Orthorhombic Ir2SnGe from first principles

This crystal was built from IrSn (P63/mmc) by making a 2 + 2 superlattice of Sn and Ge (11-20) planes.

We optimised the atoms and lattice with plane-wave r2SCAN in VASP, keeping the symmetry. For comparison we relaxed it with the machine-learned potential PET-MAD-S 1.6.

Computing times, on virtual CPUs of a shared Intel Xeon server
Method | k-points | One run
r2SCAN (VASP) | 6×5×4 | not given
r2SCAN (GPAW) | 6×5×4 | 22 min on 8 CPUs
PET-MAD-S 1.6 | n/a | under 1 s on 1 CPU
One run is the wall time to compute the 16-atom cell from scratch, at fixed geometry with those k-points, plus any analysis of its bands, orbitals and charges, which differs between methods.

A machine-learned potential finds that this structure, once disturbed, distorts and gains at least 9 meV per atom. The density of states is a broadened average over interpolated bands, and can be 20% or more from the value at the Fermi level itself.

data_Ir2SnGe
_symmetry_space_group_name_H-M 'Pbcm'
_symmetry_Int_Tables_number 57
_cell_length_a 7.448
_cell_length_b 6.733
_cell_length_c 5.615
_cell_angle_alpha 90
_cell_angle_beta 90
_cell_angle_gamma 90
loop_
_atom_site_label
_atom_site_fract_x
_atom_site_fract_y
_atom_site_fract_z
Ge1 0.6251 0.0583 0.25
Sn1 0.1223 0.0952 0.25
Ir1 0.4071 0.25 0
Ir2 0.1596 0.75 0

At 0 K, PET-MAD-S 1.6 finds it unstable, with imaginary vibration at the zone centre (down to 57i cm⁻¹).

Method | Formation energy (eV/atom) | Volume per atom (Å³) | Density of states within 0.4 eV of E_F (states/eV per atom)
r2SCAN | −0.321 | 17.60 | 0.34
PET-MAD-S 1.6 | −0.299 | 17.57 | n/a

It has no band gap in r2SCAN, and the states at the Fermi level are mainly Ir d.